Crystal record: ScHf2N2 (Immm)

ScHf2N2 was derived from ScTi2N2 (Immm) by replacing Ti by Hf.

The geometry is from r2SCAN (our DFT code, 500 eV cutoff) under symmetry constraints. Values from PBEsol (our DFT code) follow a separate relaxation.

Computing times, on virtual CPUs of a shared AMD EPYC server
Method | k-points | One run
r2SCAN (our DFT code) | 12×12×12 | 1.7 min on 1 CPU
PBEsol (our DFT code) | 12×12×12 | 67 s on 1 CPU
r2SCAN-L (VASP) | 12×12×12 | not given
rSCAN (VASP) | 12×12×12 | not given
HSE06 (our DFT code) | 10×10×10 | 64 s on 8 CPUs
One run is the wall time to compute the 5-atom cell from scratch, at fixed geometry with those k-points, plus any analysis of its bands, orbitals and charges, which differs between methods.

The plasma energy is the unscreened one, from the bands' slopes on the Fermi surface, which was sampled on a fine grid of its own, and not on the k-mesh. It is not the plasmon's energy, which is shifted by transitions between bands. Among metals that have been measured, Drude fits to optical data mostly come within 10% of such values for simple and noble metals. They are up to about 40% lower for transition metals and their compounds, and lower still for strongly correlated ones. The mean over directions is a root mean square. Spin-orbit coupling can matter with Hf: in tests on metals with 5d elements, it lowered the plasma energy by 5% typically and 17% at most. The resistivity is only the part that phonons cause in a perfect, ordered crystal, by the Boltzmann equation with harmonic phonons and no thermal expansion. In tests, half of 74 compounds measured 1.1 to 2 times r2SCAN's value, or 1.2 to 2.1 times PBEsol's, in part from their defects. A quarter measured more, carbides often several times as much, and a few about a third less than was computed. Spin-orbit coupling is left out, and can matter with Hf: in tests with Ta, W, Re, Ir and Pt, leaving it out put the resistivity 4 to 36% low. The mean over directions is the inverse of the mean conductivity, and is near a polycrystal's value.

data_ScHf2N2
_symmetry_space_group_name_H-M 'Immm'
_symmetry_Int_Tables_number 71
_cell_length_a 3.248
_cell_length_b 4.446
_cell_length_c 9.723
_cell_angle_alpha 90
_cell_angle_beta 90
_cell_angle_gamma 90
loop_
_atom_site_label
_atom_site_fract_x
_atom_site_fract_y
_atom_site_fract_z
N1 0.5 0 0.167
Sc1 0 0 0
Hf1 0 0 0.3206

Property | Method and value
Formation energy (eV/atom) | r2SCAN gives −1.598, PBEsol gives −1.585
Volume per atom (Å³) | r2SCAN gives 14.04, PBEsol gives 13.74
Resistivity from phonons at 300 K (mean over directions), in μΩ cm | r2SCAN gives 34.5, PBEsol gives 26.5
Drude plasma energy (mean over directions), in eV | r2SCAN gives 4.39, PBEsol gives 4.49

It has no band gap in r2SCAN, and the states at the Fermi level are mainly Hf d and Sc d. It has none in HSE06 either.

At 0 K, r2SCAN finds no imaginary vibration in a supercell of 320 atoms.